Relaxed structures: AgTaS3

In AgTaS3, a fraction x of the Ag atoms was replaced by Au. Every composition used one cell of 10 atoms with 2 of these sites, and the atoms and the lattice relaxed.

AgTaS3 (Cmcm), relaxed in r2SCAN (VASP):
{"group": "Cmcm", "cell": {"a": 3.388, "b": 14.13, "c": 7.78}, "sites": [["Ag", "4a", 0, 0, 0], ["S", "4c", 0, 0.1035, 0.25], ["S", "8f", 0, 0.3266, 0.0707], ["Ta", "4c", 0, 0.2627, 0.75]]}

AgAuTa2S6 (C2/m), relaxed in PBEsol (VASP):
{"group": "C2/m", "cell": {"a": 14.063, "b": 3.333, "c": 7.655, "beta": 91.61}, "sites": [["Ag", "2c", 0, 0, 0.5], ["Au", "2a", 0, 0, 0], ["S", "4i", 0.1001, 0, 0.2461], ["S", "4i", 0.1721, 0.5, 0.5657], ["S", "4i", 0.1743, 0.5, 0.9258], ["Ta", "4i", 0.2362, 0.5, 0.249]]}

AuTaS3 (Cmcm), relaxed in PBEsol (VASP):
{"group": "Cmcm", "cell": {"a": 3.331, "b": 14.137, "c": 7.597}, "sites": [["Au", "4a", 0, 0, 0], ["S", "4c", 0, 0.0972, 0.25], ["S", "8f", 0, 0.3256, 0.0712], ["Ta", "4c", 0, 0.2652, 0.75]]}
